Relaxed structures: HfMoN2

One point defect at a time was put into HfMoN2: Mo vacancy; N interstitial; C interstitial. The perfect cell has 36 atoms. Its lattice was held, and the atoms relaxed.

A neutral Mo vacancy in HfMoN2 (P-6m2), 36-atom cell, relaxed in PBE (VASP):
{"group": "R3m", "cell": {"a": 8.876, "c": 17.462}, "sites": [["Hf", "3a", 0, 0, 0.0407], ["Hf", "3a", 0, 0, 0.3878], ["Hf", "3a", 0, 0, 0.7385], ["Hf", "18c", 0.001, 0.3337, 0.3889], ["Mo", "3a", 0, 0, 0.2198], ["Mo", "3a", 0, 0, 0.5579], ["Mo", "18c", 0.0011, 0.336, 0.2223], ["N", "9b", 0.2129, 0.4259, 0.6361], ["N", "9b", 0.213, 0.426, 0.4747], ["N", "9b", 0.221, 0.1105, 0.4798], ["N", "9b", 0.2213, 0.1106, 0.144], ["N", "9b", 0.2217, 0.1108, 0.2981], ["N", "9b", 0.222, 0.111, 0.6336]]}

A neutral N interstitial in HfMoN2 (P-6m2), 36-atom cell, relaxed in PBE (VASP):
{"group": "R3m", "cell": {"a": 8.876, "c": 17.462}, "sites": [["Hf", "9b", 0.2125, 0.425, 0.1652], ["Hf", "9b", 0.2211, 0.4422, 0.4988], ["Hf", "9b", 0.2212, 0.4424, 0.8324], ["Mo", "9b", 0.22, 0.11, 0.9997], ["Mo", "9b", 0.2209, 0.1104, 0.6646], ["Mo", "9b", 0.222, 0.111, 0.332], ["N", "3a", 0, 0, 0.4983], ["N", "9b", 0.0981, 0.5491, 0.2603], ["N", "9b", 0.0985, 0.5492, 0.0704], ["N", "9b", 0.1089, 0.2178, 0.2563], ["N", "9b", 0.1096, 0.2192, 0.0744], ["N", "9b", 0.1109, 0.2218, 0.7432], ["N", "9b", 0.1111, 0.2221, 0.9217]]}

A neutral C interstitial in HfMoN2 (P-6m2), 36-atom cell, relaxed in PBE (VASP):
37
Lattice="4.4382 2.5624 -5.8208 4.4382 -2.5624 5.8208 0 -5.1248 -5.8208" pbc="T T T"
N 5.962 -3.435 -7.17
N 4.467 -0.86 -7.171
N 3.001 -3.451 -7.101
Mo 4.57 -4.366 -5.822
Mo 7.432 -4.288 -5.816
Mo 5.937 -1.732 -5.795
Mo 2.939 -1.569 -5.828
Mo 4.472 0.827 -5.816
Mo 1.555 -4.366 -5.722
N 5.971 -3.459 -4.467
N 2.37 -2.931 -4.451
N 4.449 -0.866 -4.454
C 3.147 -4.03 -4.398
Hf 1.505 -4.283 -2.874
Hf 7.444 -4.315 -2.883
Hf 2.981 -1.682 -2.858
Hf 5.934 -1.732 -2.901
Hf 4.461 0.84 -2.884
Hf 4.555 -4.335 -2.828
N 4.436 -5.991 -1.358
N 1.49 -0.912 -1.364
N 4.478 -0.884 -1.357
N 7.428 -0.866 -1.377
N 2.977 -3.443 -1.328
N 5.944 -3.388 -1.337
Mo 4.437 -4.251 0.028
Mo 2.973 -1.763 0.02
Mo 5.939 -1.71 0.01
N 5.884 -3.312 1.342
N 4.38 -6.025 1.363
N 2.962 -3.445 1.37
N 1.476 -0.951 1.357
N 4.52 -0.935 1.358
N 7.431 -0.876 1.369
Hf 4.445 -4.3 2.914
Hf 2.98 -1.733 2.927
Hf 5.948 -1.733 2.96
